Computed properties of Au4C2N3F3 (P-62m)

Au4C2N3F3 was modelled from Cu4C2N3F3 (P-62m; itself made from Li2CO3 by substitution) by replacing Cu by Au.

Structure relaxed by PBE+D3(BJ) in the program Quantum ESPRESSO. Relaxed separately: LDA (VASP).

Computing times, on virtual CPUs of a shared server
Method | k-points | One run
PBE+D3(BJ) (Quantum ESPRESSO) | 7×7×3 | 2.6 min on 4 CPUs
LDA (VASP) | 7×7×3 | not given
r2SCAN+D4 (VASP) | 7×7×3 | not given
One run is the wall time to compute the 12-atom cell from scratch, at fixed geometry with those k-points, plus any analysis of its bands, orbitals and charges, which differs between methods.

A machine-learned potential finds that this structure, once disturbed, distorts and gains at least 451 meV per atom. The density of states is a broadened average over interpolated bands, and can be 20% or more from the value at the Fermi level itself. The orbitals' densities at the program's own Fermi level add up to more than the PBE+D3(BJ) density of states. Two such values in three are over 10% too low, and some by half. The formation energy's elemental references include diamond-cubic C.

Hexagonal, P-62m (No. 189), with a = 4.903 Å, c = 9.088 Å
C 1b (0, 0, 1/2), 1a (0, 0, 0)
N 3f (0, 0.2744, 0)
F 3g (0, 0.7370, 1/2)
Au 4h (1/3, 2/3, 0.168)

In PBE+D3(BJ) it is unstable against its elements.

Method | Formation energy (eV/atom) | Volume per atom (Å³) | Density of states within 0.4 eV of E_F (states/eV per atom)
PBE+D3(BJ) | 0.546 | 15.77 | 0.55
LDA | 0.380 | 14.61 | 0.54

It has no band gap in PBE+D3(BJ). Local-orbital vdW-DF2 in the program SIESTA disagrees on the volume per atom, giving 16.95 Å³.